Relaxed structures: PbSnO3

A uniaxial stress strained PbSnO3 along [001]. Positive strain is tensile. The atoms and the rest of the lattice relaxed, so that the only stress is the imposed one.

PbSnO3 (Amm2), unstable to distortion according to a learned potential, relaxed in PBE (GPAW):
{"group": "Amm2", "cell": {"a": 4.119, "b": 5.851, "c": 5.91}, "sites": [["O", "2a", 0, 0, 0.5521], ["O", "4e", 0.5, 0.2313, 0.7918], ["Pb", "2a", 0, 0, 0.9595], ["Sn", "2b", 0.5, 0, 0.5119]]}

PbSnO3 (Amm2), -1% uniaxial strain along [001], relaxed in PBE (GPAW):
{"group": "Amm2", "cell": {"a": 4.129, "b": 5.865, "c": 5.851}, "sites": [["O", "2a", 0, 0, 0.5504], ["O", "4e", 0.5, 0.2307, 0.7918], ["Pb", "2a", 0, 0, 0.9616], ["Sn", "2b", 0.5, 0, 0.5115]]}

PbSnO3 (Amm2), -2% uniaxial strain along [001], relaxed in PBE (GPAW):
{"group": "Amm2", "cell": {"a": 4.138, "b": 5.881, "c": 5.792}, "sites": [["O", "2a", 0, 0, 0.5488], ["O", "4e", 0.5, 0.23, 0.7919], ["Pb", "2a", 0, 0, 0.9635], ["Sn", "2b", 0.5, 0, 0.511]]}

PbSnO3 (Amm2), -3% uniaxial strain along [001], relaxed in PBE (GPAW):
{"group": "Amm2", "cell": {"a": 4.148, "b": 5.897, "c": 5.732}, "sites": [["O", "2a", 0, 0, 0.5469], ["O", "4e", 0.5, 0.2292, 0.7921], ["Pb", "2a", 0, 0, 0.9655], ["Sn", "2b", 0.5, 0, 0.5104]]}

PbSnO3 (Amm2), -3% uniaxial strain along [001], other dimensions held, relaxed in PBE (GPAW):
{"group": "Amm2", "cell": {"a": 4.119, "b": 5.851, "c": 5.732}, "sites": [["O", "2a", 0, 0, 0.547], ["O", "4e", 0.5, 0.2302, 0.7908], ["Pb", "2a", 0, 0, 0.9675], ["Sn", "2b", 0.5, 0, 0.5108]]}
